Relaxed structures: Si3Ge

In Si3Ge, a fraction x of the Si atoms was replaced by Sn. Every composition used one cell of 8 atoms with 6 of these sites, and the atoms and the lattice relaxed.

Si3Ge (C2/m), relaxed in SOGGA11 (VASP):
{"group": "C2/m", "cell": {"a": 14.409, "b": 3.855, "c": 6.666, "beta": 117.51}, "sites": [["Ge", "4i", 0.0323, 0, 0.3601], ["Si", "4i", 0.0341, 0.5, 0.8722], ["Si", "4i", 0.2192, 0.5, 0.0528], ["Si", "4i", 0.2202, 0, 0.5532]]}

Si3Ge (C2/m), relaxed in r2SCAN+SOC (our DFT code):
{"group": "C2/m", "cell": {"a": 14.439, "b": 3.869, "c": 6.696, "beta": 117.6}, "sites": [["Ge", "4i", 0.032, 0, 0.3611], ["Si", "4i", 0.0332, 0.5, 0.8703], ["Si", "4i", 0.219, 0.5, 0.0526], ["Si", "4i", 0.22, 0, 0.5531]]}

Si3Ge (C2/m), relaxed in HISS (our DFT code):
{"group": "C2/m", "cell": {"a": 14.375, "b": 3.854, "c": 6.671, "beta": 117.62}, "sites": [["Ge", "4i", 0.0319, 0, 0.3613], ["Si", "4i", 0.0331, 0.5, 0.8701], ["Si", "4i", 0.2191, 0.5, 0.0527], ["Si", "4i", 0.22, 0, 0.553]]}

SnSi2Ge (Cm), relaxed in r2SCAN (our DFT code):
{"group": "Cm", "cell": {"a": 15.198, "b": 4.058, "c": 7.061, "beta": 117.57}, "sites": [["Ge", "2a", 0.0369, 0, 0.6921], ["Ge", "2a", 0.4783, 0.5, 0.308], ["Si", "2a", 0.0377, 0.5, 0.2154], ["Si", "2a", 0.2147, 0.5, 0.3964], ["Si", "2a", 0.2151, 0, 0.8657], ["Si", "2a", 0.2705, 0, 0.6046], ["Sn", "2a", 0.2818, 0.5, 0.115], ["Sn", "2a", 0.465, 0, 0.8027]]}

SnSi2Ge (Cm), relaxed in PBEsol (our DFT code):
{"group": "Cm", "cell": {"a": 15.149, "b": 4.05, "c": 7.043, "beta": 117.58}, "sites": [["Ge", "2a", 0.0213, 0, 0.6919], ["Ge", "2a", 0.4631, 0.5, 0.3074], ["Si", "2a", 0.2299, 0.5, 0.3963], ["Si", "2a", 0.2847, 0.5, 0.134], ["Si", "2a", 0.2852, 0, 0.6037], ["Si", "2a", 0.4622, 0, 0.7849], ["Sn", "2a", 0.0357, 0.5, 0.1973], ["Sn", "2a", 0.2178, 0, 0.8846]]}

SnSi2Ge (Cm), relaxed in HSE06 (our DFT code):
{"group": "Cm", "cell": {"a": 15.183, "b": 4.057, "c": 7.06, "beta": 117.6}, "sites": [["Ge", "2a", 0.0368, 0, 0.6924], ["Ge", "2a", 0.4783, 0.5, 0.3079], ["Si", "2a", 0.0377, 0.5, 0.215], ["Si", "2a", 0.2148, 0.5, 0.3962], ["Si", "2a", 0.2153, 0, 0.8661], ["Si", "2a", 0.2705, 0, 0.6046], ["Sn", "2a", 0.2818, 0.5, 0.1149], ["Sn", "2a", 0.4649, 0, 0.8028]]}

SnSi2Ge (Cm), relaxed in HISS (our DFT code):
{"group": "Cm", "cell": {"a": 15.105, "b": 4.036, "c": 7.023, "beta": 117.59}, "sites": [["Ge", "2a", 0.0367, 0, 0.6922], ["Ge", "2a", 0.4781, 0.5, 0.3081], ["Si", "2a", 0.0375, 0.5, 0.2149], ["Si", "2a", 0.2148, 0.5, 0.396], ["Si", "2a", 0.2152, 0, 0.8664], ["Si", "2a", 0.2707, 0, 0.6048], ["Sn", "2a", 0.2818, 0.5, 0.1149], ["Sn", "2a", 0.4651, 0, 0.8027]]}

Sn3Si3Ge2 (Cm), relaxed in r2SCAN (our DFT code):
{"group": "Cm", "cell": {"a": 15.581, "b": 4.173, "c": 7.244, "beta": 117.68}, "sites": [["Ge", "2a", 0.032, 0, 0.3772], ["Ge", "2a", 0.4684, 0.5, 0.6355], ["Si", "2a", 0.0245, 0.5, 0.8461], ["Si", "2a", 0.2799, 0, 0.9492], ["Si", "2a", 0.2901, 0.5, 0.4539], ["Sn", "2a", 0.2147, 0.5, 0.0492], ["Sn", "2a", 0.2238, 0, 0.5564], ["Sn", "2a", 0.4667, 0, 0.1324]]}

Sn3Si3Ge2 (Cm), relaxed in PBEsol (our DFT code):
{"group": "Cm", "cell": {"a": 15.525, "b": 4.164, "c": 7.224, "beta": 117.71}, "sites": [["Ge", "2a", 0.0324, 0, 0.3776], ["Ge", "2a", 0.4687, 0.5, 0.6358], ["Si", "2a", 0.0238, 0.5, 0.8453], ["Si", "2a", 0.2797, 0, 0.9496], ["Si", "2a", 0.2903, 0.5, 0.4536], ["Sn", "2a", 0.2141, 0.5, 0.0489], ["Sn", "2a", 0.2243, 0, 0.5569], ["Sn", "2a", 0.4667, 0, 0.1324]]}

Sn3Si3Ge2 (Cm), relaxed in SOGGA11 (VASP):
{"group": "Cm", "cell": {"a": 15.567, "b": 4.172, "c": 7.207, "beta": 117.49}, "sites": [["Ge", "2a", 0.0342, 0, 0.3805], ["Ge", "2a", 0.4691, 0.5, 0.6368], ["Si", "2a", 0.022, 0.5, 0.8424], ["Si", "2a", 0.2792, 0, 0.9506], ["Si", "2a", 0.2924, 0.5, 0.4532], ["Sn", "2a", 0.2115, 0.5, 0.0464], ["Sn", "2a", 0.2258, 0, 0.5568], ["Sn", "2a", 0.4659, 0, 0.1334]]}

Sn3Si3Ge2 (Cm), relaxed in r2SCAN+SOC (our DFT code):
{"group": "Cm", "cell": {"a": 15.577, "b": 4.172, "c": 7.242, "beta": 117.69}, "sites": [["Ge", "2a", 0.032, 0, 0.3772], ["Ge", "2a", 0.4684, 0.5, 0.6355], ["Si", "2a", 0.0245, 0.5, 0.8461], ["Si", "2a", 0.2799, 0, 0.9492], ["Si", "2a", 0.2901, 0.5, 0.4539], ["Sn", "2a", 0.2147, 0.5, 0.0492], ["Sn", "2a", 0.2237, 0, 0.5564], ["Sn", "2a", 0.4667, 0, 0.1324]]}

Sn3Si3Ge2 (Cm), relaxed in HSE06 (our DFT code):
{"group": "Cm", "cell": {"a": 15.562, "b": 4.171, "c": 7.24, "beta": 117.71}, "sites": [["Ge", "2a", 0.0319, 0, 0.3769], ["Ge", "2a", 0.4685, 0.5, 0.6358], ["Si", "2a", 0.0245, 0.5, 0.8466], ["Si", "2a", 0.2798, 0, 0.949], ["Si", "2a", 0.2899, 0.5, 0.4537], ["Sn", "2a", 0.2149, 0.5, 0.0493], ["Sn", "2a", 0.2239, 0, 0.5565], ["Sn", "2a", 0.4667, 0, 0.1323]]}

Sn3Si3Ge2 (Cm), relaxed in HISS (our DFT code):
{"group": "Cm", "cell": {"a": 15.474, "b": 4.147, "c": 7.196, "beta": 117.69}, "sites": [["Ge", "2a", 0.0319, 0, 0.3769], ["Ge", "2a", 0.4684, 0.5, 0.6356], ["Si", "2a", 0.0247, 0.5, 0.8467], ["Si", "2a", 0.2799, 0, 0.9491], ["Si", "2a", 0.2898, 0.5, 0.4537], ["Sn", "2a", 0.2149, 0.5, 0.0492], ["Sn", "2a", 0.2236, 0, 0.5562], ["Sn", "2a", 0.4668, 0, 0.1327]]}

Sn3Si3Ge2 (Cm), relaxed in LDA (CP2K):
{"group": "Cm", "cell": {"a": 15.324, "b": 4.108, "c": 7.122, "beta": 117.66}, "sites": [["Ge", "2a", 0.032, 0, 0.3767], ["Ge", "2a", 0.4685, 0.5, 0.6355], ["Si", "2a", 0.0246, 0.5, 0.8468], ["Si", "2a", 0.28, 0, 0.9493], ["Si", "2a", 0.2896, 0.5, 0.4534], ["Sn", "2a", 0.2147, 0.5, 0.049], ["Sn", "2a", 0.2236, 0, 0.5563], ["Sn", "2a", 0.4669, 0, 0.1329]]}

Sn5SiGe2 (Cm), relaxed in r2SCAN (our DFT code):
{"group": "Cm", "cell": {"a": 16.295, "b": 4.37, "c": 7.595, "beta": 117.65}, "sites": [["Ge", "2a", 0.0272, 0, 0.6797], ["Ge", "2a", 0.4696, 0.5, 0.3138], ["Si", "2a", 0.2837, 0, 0.618], ["Sn", "2a", 0.0292, 0.5, 0.2086], ["Sn", "2a", 0.2141, 0, 0.8644], ["Sn", "2a", 0.2244, 0.5, 0.407], ["Sn", "2a", 0.2856, 0.5, 0.1192], ["Sn", "2a", 0.4661, 0, 0.7893]]}

Sn5SiGe2 (Cm), relaxed in PBEsol (our DFT code):
{"group": "Cm", "cell": {"a": 16.231, "b": 4.356, "c": 7.574, "beta": 117.71}, "sites": [["Ge", "2a", 0.027, 0, 0.6795], ["Ge", "2a", 0.4695, 0.5, 0.3135], ["Si", "2a", 0.2839, 0, 0.6185], ["Sn", "2a", 0.0293, 0.5, 0.2086], ["Sn", "2a", 0.2138, 0, 0.8637], ["Sn", "2a", 0.2246, 0.5, 0.4075], ["Sn", "2a", 0.2854, 0.5, 0.1188], ["Sn", "2a", 0.4665, 0, 0.79]]}

Sn5SiGe2 (Cm), relaxed in HSE06 (our DFT code):
{"group": "Cm", "cell": {"a": 16.273, "b": 4.367, "c": 7.586, "beta": 117.67}, "sites": [["Ge", "2a", 0.0273, 0, 0.6804], ["Ge", "2a", 0.4696, 0.5, 0.3136], ["Si", "2a", 0.2836, 0, 0.6177], ["Sn", "2a", 0.0293, 0.5, 0.2086], ["Sn", "2a", 0.2143, 0, 0.8648], ["Sn", "2a", 0.2244, 0.5, 0.4068], ["Sn", "2a", 0.2855, 0.5, 0.1188], ["Sn", "2a", 0.466, 0, 0.7895]]}

Sn5SiGe2 (Cm), relaxed in HISS (our DFT code):
{"group": "Cm", "cell": {"a": 16.168, "b": 4.338, "c": 7.534, "beta": 117.67}, "sites": [["Ge", "2a", 0.0273, 0, 0.6805], ["Ge", "2a", 0.4696, 0.5, 0.3137], ["Si", "2a", 0.2835, 0, 0.6176], ["Sn", "2a", 0.0293, 0.5, 0.2085], ["Sn", "2a", 0.2143, 0, 0.8651], ["Sn", "2a", 0.2243, 0.5, 0.4063], ["Sn", "2a", 0.2856, 0.5, 0.1189], ["Sn", "2a", 0.4661, 0, 0.7895]]}

Sn3Ge (C2/m), relaxed in r2SCAN (our DFT code):
{"group": "C2/m", "cell": {"a": 16.641, "b": 4.477, "c": 7.759, "beta": 117.45}, "sites": [["Ge", "4i", 0.0313, 0, 0.3785], ["Sn", "4i", 0.0243, 0.5, 0.8439], ["Sn", "4i", 0.2144, 0, 0.5507], ["Sn", "4i", 0.2149, 0.5, 0.0463]]}

Sn3Ge (C2/m), relaxed in PBEsol (our DFT code):
{"group": "C2/m", "cell": {"a": 16.562, "b": 4.462, "c": 7.721, "beta": 117.37}, "sites": [["Ge", "4i", 0.0316, 0, 0.3789], ["Sn", "4i", 0.0235, 0.5, 0.8427], ["Sn", "4i", 0.2142, 0.5, 0.0451], ["Sn", "4i", 0.2146, 0, 0.5514]]}

Sn3Ge (C2/m), relaxed in HSE06 (our DFT code):
{"group": "C2/m", "cell": {"a": 16.619, "b": 4.474, "c": 7.753, "beta": 117.49}, "sites": [["Ge", "4i", 0.0312, 0, 0.378], ["Sn", "4i", 0.0246, 0.5, 0.8446], ["Sn", "4i", 0.2145, 0, 0.5506], ["Sn", "4i", 0.2152, 0.5, 0.0467]]}

Sn3Ge (C2/m), relaxed in HISS (our DFT code):
{"group": "C2/m", "cell": {"a": 16.51, "b": 4.441, "c": 7.695, "beta": 117.47}, "sites": [["Ge", "4i", 0.0312, 0, 0.3778], ["Sn", "4i", 0.025, 0.5, 0.845], ["Sn", "4i", 0.2144, 0, 0.5502], ["Sn", "4i", 0.2154, 0.5, 0.0472]]}

Sn3Ge (C2/m), relaxed in LDA (CP2K):
{"group": "C2/m", "cell": {"a": 16.289, "b": 4.385, "c": 7.589, "beta": 117.45}, "sites": [["Ge", "4i", 0.0312, 0, 0.3775], ["Sn", "4i", 0.025, 0.5, 0.8456], ["Sn", "4i", 0.2148, 0, 0.5507], ["Sn", "4i", 0.2153, 0.5, 0.0468]]}
